Relaxed structures: Hg2STe

Biaxial strain was applied to Hg2STe in the (001) plane. Positive strain is tensile. The atoms and the rest of the lattice relaxed, so that the only stress is the imposed one.

Hg2STe (P-4m2), relaxed in r2SCAN (our DFT code):
{"group": "P-4m2", "cell": {"a": 4.433, "c": 6.224}, "sites": [["Hg", "2g", 0, 0.5, 0.2775], ["S", "1c", 0.5, 0.5, 0.5], ["Te", "1a", 0, 0, 0]]}

Hg2STe (P-4m2), relaxed in PBEsol+D3(BJ) (GPAW):
{"group": "P-4m2", "cell": {"a": 4.349, "c": 6.108}, "sites": [["Hg", "2g", 0, 0.5, 0.2776], ["S", "1c", 0.5, 0.5, 0.5], ["Te", "1a", 0, 0, 0]]}

Hg2STe (P-4m2), relaxed in SCAN+rVV10 (VASP):
{"group": "P-4m2", "cell": {"a": 4.388, "c": 6.134}, "sites": [["Hg", "2g", 0, 0.5, 0.2729], ["S", "1c", 0.5, 0.5, 0.5], ["Te", "1a", 0, 0, 0]]}

Hg2STe (P-4m2), relaxed in r2SCAN+rVV10 (VASP):
{"group": "P-4m2", "cell": {"a": 4.418, "c": 6.19}, "sites": [["Hg", "2g", 0, 0.5, 0.2776], ["S", "1c", 0.5, 0.5, 0.5], ["Te", "1a", 0, 0, 0]]}

Hg2STe (P-4m2), relaxed in HSE06 (VASP):
{"group": "P-4m2", "cell": {"a": 4.426, "c": 6.241}, "sites": [["Hg", "2g", 0, 0.5, 0.2762], ["S", "1c", 0.5, 0.5, 0.5], ["Te", "1a", 0, 0, 0]]}

Hg2STe (P-4m2), relaxed in SOGGA11-X (VASP):
{"group": "P-4m2", "cell": {"a": 4.458, "c": 6.296}, "sites": [["Hg", "2g", 0, 0.5, 0.2744], ["S", "1c", 0.5, 0.5, 0.5], ["Te", "1a", 0, 0, 0]]}

Hg2STe (P-4m2), relaxed in LDA (SIESTA):
{"group": "P-4m2", "cell": {"a": 4.361, "c": 6.11}, "sites": [["Hg", "2g", 0, 0.5, 0.2807], ["S", "1c", 0.5, 0.5, 0.5], ["Te", "1a", 0, 0, 0]]}

Hg2STe (P-4m2), +1% biaxial strain in the (001) plane, relaxed in r2SCAN (our DFT code):
{"group": "P-4m2", "cell": {"a": 4.478, "c": 6.132}, "sites": [["Hg", "2g", 0, 0.5, 0.2777], ["S", "1c", 0.5, 0.5, 0.5], ["Te", "1a", 0, 0, 0]]}

Hg2STe (P-4m2), +1% biaxial strain in the (001) plane, relaxed in PBEsol (VASP):
{"group": "P-4m2", "cell": {"a": 4.439, "c": 6.097}, "sites": [["Hg", "2g", 0, 0.5, 0.2776], ["S", "1c", 0.5, 0.5, 0.5], ["Te", "1a", 0, 0, 0]]}

Hg2STe (P-4m2), +1% biaxial strain in the (001) plane, relaxed in PBEsol+D3(BJ) (GPAW):
{"group": "P-4m2", "cell": {"a": 4.392, "c": 6.011}, "sites": [["Hg", "2g", 0, 0.5, 0.2779], ["S", "1c", 0.5, 0.5, 0.5], ["Te", "1a", 0, 0, 0]]}

Hg2STe (P-4m2), +1% biaxial strain in the (001) plane, relaxed in SCAN+rVV10 (VASP):
{"group": "P-4m2", "cell": {"a": 4.432, "c": 6.047}, "sites": [["Hg", "2g", 0, 0.5, 0.273], ["S", "1c", 0.5, 0.5, 0.5], ["Te", "1a", 0, 0, 0]]}

Hg2STe (P-4m2), +1% biaxial strain in the (001) plane, relaxed in r2SCAN+rVV10 (VASP):
{"group": "P-4m2", "cell": {"a": 4.463, "c": 6.095}, "sites": [["Hg", "2g", 0, 0.5, 0.278], ["S", "1c", 0.5, 0.5, 0.5], ["Te", "1a", 0, 0, 0]]}

Hg2STe (P-4m2), +1% biaxial strain in the (001) plane, relaxed in HSE06 (VASP):
{"group": "P-4m2", "cell": {"a": 4.47, "c": 6.156}, "sites": [["Hg", "2g", 0, 0.5, 0.2763], ["S", "1c", 0.5, 0.5, 0.5], ["Te", "1a", 0, 0, 0]]}

Hg2STe (P-4m2), +1% biaxial strain in the (001) plane, relaxed in SOGGA11-X (VASP):
{"group": "P-4m2", "cell": {"a": 4.503, "c": 6.205}, "sites": [["Hg", "2g", 0, 0.5, 0.2744], ["S", "1c", 0.5, 0.5, 0.5], ["Te", "1a", 0, 0, 0]]}

Hg2STe (P-4m2), +1% biaxial strain in the (001) plane, relaxed in LDA (SIESTA):
{"group": "P-4m2", "cell": {"a": 4.405, "c": 6.015}, "sites": [["Hg", "2g", 0, 0.5, 0.2813], ["S", "1c", 0.5, 0.5, 0.5], ["Te", "1a", 0, 0, 0]]}

Hg2STe (P-4m2), +2% biaxial strain in the (001) plane, relaxed in r2SCAN (our DFT code):
{"group": "P-4m2", "cell": {"a": 4.522, "c": 6.037}, "sites": [["Hg", "2g", 0, 0.5, 0.278], ["S", "1c", 0.5, 0.5, 0.5], ["Te", "1a", 0, 0, 0]]}

Hg2STe (P-4m2), +2% biaxial strain in the (001) plane, relaxed in PBEsol (VASP):
{"group": "P-4m2", "cell": {"a": 4.483, "c": 6.005}, "sites": [["Hg", "2g", 0, 0.5, 0.2778], ["S", "1c", 0.5, 0.5, 0.5], ["Te", "1a", 0, 0, 0]]}

Hg2STe (P-4m2), +2% biaxial strain in the (001) plane, relaxed in PBEsol+D3(BJ) (GPAW):
{"group": "P-4m2", "cell": {"a": 4.436, "c": 5.912}, "sites": [["Hg", "2g", 0, 0.5, 0.2782], ["S", "1c", 0.5, 0.5, 0.5], ["Te", "1a", 0, 0, 0]]}

Hg2STe (P-4m2), +2% biaxial strain in the (001) plane, relaxed in SCAN+rVV10 (VASP):
{"group": "P-4m2", "cell": {"a": 4.475, "c": 5.962}, "sites": [["Hg", "2g", 0, 0.5, 0.2729], ["S", "1c", 0.5, 0.5, 0.5], ["Te", "1a", 0, 0, 0]]}

Hg2STe (P-4m2), +2% biaxial strain in the (001) plane, relaxed in r2SCAN+rVV10 (VASP):
{"group": "P-4m2", "cell": {"a": 4.507, "c": 5.996}, "sites": [["Hg", "2g", 0, 0.5, 0.2783], ["S", "1c", 0.5, 0.5, 0.5], ["Te", "1a", 0, 0, 0]]}

Hg2STe (P-4m2), +2% biaxial strain in the (001) plane, relaxed in HSE06 (VASP):
{"group": "P-4m2", "cell": {"a": 4.514, "c": 6.07}, "sites": [["Hg", "2g", 0, 0.5, 0.2765], ["S", "1c", 0.5, 0.5, 0.5], ["Te", "1a", 0, 0, 0]]}

Hg2STe (P-4m2), +2% biaxial strain in the (001) plane, relaxed in SOGGA11-X (VASP):
{"group": "P-4m2", "cell": {"a": 4.547, "c": 6.123}, "sites": [["Hg", "2g", 0, 0.5, 0.2744], ["S", "1c", 0.5, 0.5, 0.5], ["Te", "1a", 0, 0, 0]]}

Hg2STe (P-4m2), +2% biaxial strain in the (001) plane, relaxed in LDA (SIESTA):
{"group": "P-4m2", "cell": {"a": 4.449, "c": 5.914}, "sites": [["Hg", "2g", 0, 0.5, 0.2819], ["S", "1c", 0.5, 0.5, 0.5], ["Te", "1a", 0, 0, 0]]}

Hg2STe (P-4m2), +3% biaxial strain in the (001) plane, relaxed in r2SCAN (our DFT code):
{"group": "P-4m2", "cell": {"a": 4.566, "c": 5.939}, "sites": [["Hg", "2g", 0, 0.5, 0.2783], ["S", "1c", 0.5, 0.5, 0.5], ["Te", "1a", 0, 0, 0]]}

Hg2STe (P-4m2), +3% biaxial strain in the (001) plane, relaxed in PBEsol (VASP):
{"group": "P-4m2", "cell": {"a": 4.527, "c": 5.909}, "sites": [["Hg", "2g", 0, 0.5, 0.278], ["S", "1c", 0.5, 0.5, 0.5], ["Te", "1a", 0, 0, 0]]}

Hg2STe (P-4m2), +3% biaxial strain in the (001) plane, relaxed in PBEsol+D3(BJ) (GPAW):
{"group": "P-4m2", "cell": {"a": 4.479, "c": 5.81}, "sites": [["Hg", "2g", 0, 0.5, 0.2786], ["S", "1c", 0.5, 0.5, 0.5], ["Te", "1a", 0, 0, 0]]}

Hg2STe (P-4m2), +3% biaxial strain in the (001) plane, relaxed in SCAN+rVV10 (VASP):
{"group": "P-4m2", "cell": {"a": 4.519, "c": 5.845}, "sites": [["Hg", "2g", 0, 0.5, 0.273], ["S", "1c", 0.5, 0.5, 0.5], ["Te", "1a", 0, 0, 0]]}

Hg2STe (P-4m2), +3% biaxial strain in the (001) plane, relaxed in r2SCAN+rVV10 (VASP):
{"group": "P-4m2", "cell": {"a": 4.551, "c": 5.895}, "sites": [["Hg", "2g", 0, 0.5, 0.2786], ["S", "1c", 0.5, 0.5, 0.5], ["Te", "1a", 0, 0, 0]]}

Hg2STe (P-4m2), +3% biaxial strain in the (001) plane, relaxed in HSE06 (VASP):
{"group": "P-4m2", "cell": {"a": 4.559, "c": 5.975}, "sites": [["Hg", "2g", 0, 0.5, 0.2765], ["S", "1c", 0.5, 0.5, 0.5], ["Te", "1a", 0, 0, 0]]}

Hg2STe (P-4m2), +3% biaxial strain in the (001) plane, relaxed in SOGGA11-X (VASP):
{"group": "P-4m2", "cell": {"a": 4.592, "c": 6.074}, "sites": [["Hg", "2g", 0, 0.5, 0.275], ["S", "1c", 0.5, 0.5, 0.5], ["Te", "1a", 0, 0, 0]]}

Hg2STe (P-4m2), +3% biaxial strain in the (001) plane, relaxed in LDA (SIESTA):
{"group": "P-4m2", "cell": {"a": 4.492, "c": 5.813}, "sites": [["Hg", "2g", 0, 0.5, 0.2825], ["S", "1c", 0.5, 0.5, 0.5], ["Te", "1a", 0, 0, 0]]}

Hg2STe (P-4m2), +3% biaxial strain in the (001) plane, other dimensions held, relaxed in r2SCAN (our DFT code):
{"group": "P-4m2", "cell": {"a": 4.566, "c": 6.224}, "sites": [["Hg", "2g", 0, 0.5, 0.2765], ["S", "1c", 0.5, 0.5, 0.5], ["Te", "1a", 0, 0, 0]]}

Hg2STe (P-4m2), +3% biaxial strain in the (001) plane, other dimensions held, relaxed in PBEsol (VASP):
{"group": "P-4m2", "cell": {"a": 4.527, "c": 6.188}, "sites": [["Hg", "2g", 0, 0.5, 0.2762], ["S", "1c", 0.5, 0.5, 0.5], ["Te", "1a", 0, 0, 0]]}

Hg2STe (P-4m2), +3% biaxial strain in the (001) plane, other dimensions held, relaxed in PBEsol+D3(BJ) (GPAW):
{"group": "P-4m2", "cell": {"a": 4.479, "c": 6.108}, "sites": [["Hg", "2g", 0, 0.5, 0.2766], ["S", "1c", 0.5, 0.5, 0.5], ["Te", "1a", 0, 0, 0]]}

Hg2STe (P-4m2), +3% biaxial strain in the (001) plane, other dimensions held, relaxed in SCAN+rVV10 (VASP):
{"group": "P-4m2", "cell": {"a": 4.519, "c": 6.135}, "sites": [["Hg", "2g", 0, 0.5, 0.2719], ["S", "1c", 0.5, 0.5, 0.5], ["Te", "1a", 0, 0, 0]]}

Hg2STe (P-4m2), +3% biaxial strain in the (001) plane, other dimensions held, relaxed in r2SCAN+rVV10 (VASP):
{"group": "P-4m2", "cell": {"a": 4.551, "c": 6.191}, "sites": [["Hg", "2g", 0, 0.5, 0.2767], ["S", "1c", 0.5, 0.5, 0.5], ["Te", "1a", 0, 0, 0]]}

Hg2STe (P-4m2), +3% biaxial strain in the (001) plane, other dimensions held, relaxed in HSE06 (VASP):
{"group": "P-4m2", "cell": {"a": 4.559, "c": 6.241}, "sites": [["Hg", "2g", 0, 0.5, 0.2751], ["S", "1c", 0.5, 0.5, 0.5], ["Te", "1a", 0, 0, 0]]}

Hg2STe (P-4m2), +3% biaxial strain in the (001) plane, other dimensions held, relaxed in SOGGA11-X (VASP):
{"group": "P-4m2", "cell": {"a": 4.592, "c": 6.297}, "sites": [["Hg", "2g", 0, 0.5, 0.273], ["S", "1c", 0.5, 0.5, 0.5], ["Te", "1a", 0, 0, 0]]}

Hg2STe (P-4m2), +3% biaxial strain in the (001) plane, other dimensions held, relaxed in LDA (SIESTA):
{"group": "P-4m2", "cell": {"a": 4.492, "c": 6.11}, "sites": [["Hg", "2g", 0, 0.5, 0.2796], ["S", "1c", 0.5, 0.5, 0.5], ["Te", "1a", 0, 0, 0]]}
